Relaxed structures: HoSH

In HoSH, every Ho atom was replaced by Y or Er. Each began in the structure of HoSH, and the atoms and the lattice relaxed within its symmetry.

YSH (P-6m2), relaxed in PBEsol (VASP):
{"group": "P-6m2", "cell": {"a": 3.702, "c": 3.68}, "sites": [["H", "1a", 0, 0, 0], ["S", "1d", "1/3", "2/3", 0.5], ["Y", "1e", "2/3", "1/3", 0]]}

ErSH (P-6m2), spin-polarized, relaxed in r2SCAN (VASP):
{"group": "P-6m2", "cell": {"a": 3.694, "c": 3.71}, "sites": [["Er", "1e", "2/3", "1/3", 0], ["H", "1a", 0, 0, 0], ["S", "1d", "1/3", "2/3", 0.5]]}
